Computed properties of Y2Zr2Ir4AlGa (C222)

Y2Zr2Ir4AlGa was modelled from YTiIr2Al (I-4m2) by replacing Ti by Zr, then replacing 50% of the Al by Ga in an ordered pattern.

r2SCAN: meta-GGA DFT (our DFT code), gave the structure
HSE06: hybrid DFT (our DFT code), relaxed for itself
PBEsol: plane-wave DFT (our DFT code), relaxed for itself
MACE-MPA-0: machine-learned potential, relaxed for itself

Computing times, on virtual CPUs of a shared AMD EPYC server
Method | k-points | One run
r2SCAN (our DFT code) | 6×6×6 | 1.9 min on 1 CPU
r2SCAN (VASP) | 6×6×6 | not given
PBEsol (our DFT code) | 6×6×6 | 81 s on 1 CPU
r2SCAN+rVV10 (VASP) | 6×6×6 | not given
mBEEF (VASP) | 6×6×6 | not given
HISS (our DFT code) | 6×6×6 | 80 s on 8 CPUs
HSE06 (our DFT code) | 6×6×6 | 1.8 min on 8 CPUs
MACE-MPA-0 | n/a | under 1 s on 1 CPU
One run is the wall time to compute the 10-atom cell from scratch, at fixed geometry with those k-points, plus any analysis of its bands, orbitals and charges, which differs between methods.

HSE06 tends to make a metal's bands too wide and its moments too large, so a GGA is often nearer to measurement. The density of states is a broadened average over interpolated bands, and can be 20% or more from the value at the Fermi level itself.

Property | Method and value
Formation energy (eV/atom) | r2SCAN gives −0.898, HSE06 gives −0.933, PBEsol gives −0.774, MACE-MPA-0 gives −0.812
Volume per atom (Å³) | r2SCAN gives 19.81, HSE06 gives 19.71, PBEsol gives 19.40, MACE-MPA-0 gives 19.90
Density of states within 0.4 eV of E_F (states/eV per atom) | r2SCAN gives 0.66, HSE06 gives 0.52, PBEsol gives 0.69

It has no band gap in r2SCAN. It has none in HISS or HSE06 either.

At 0 K, r2SCAN finds it unstable, with imaginary vibration at the zone centre (down to 29i cm⁻¹).

The crystal is orthorhombic (C222). Its primitive cell in fractional coordinates:
a, b, c = 5.799, 5.796, 6.569 Å; α, β, γ = 116.18°, 90°, 90°
Ga 0.75 0 0.5
Al 0.25 0.5 0.5
Zr 0.25 0 0.5
Zr 0.75 0.5 0.5
Y 0.0012 0 0
Y 0.4988 0.5 0
Ir 0.4957 0.1123 0.2186
Ir 0.0043 0.6062 0.2186
Ir 0.4957 0.8877 0.7814
Ir 0.0043 0.3938 0.7814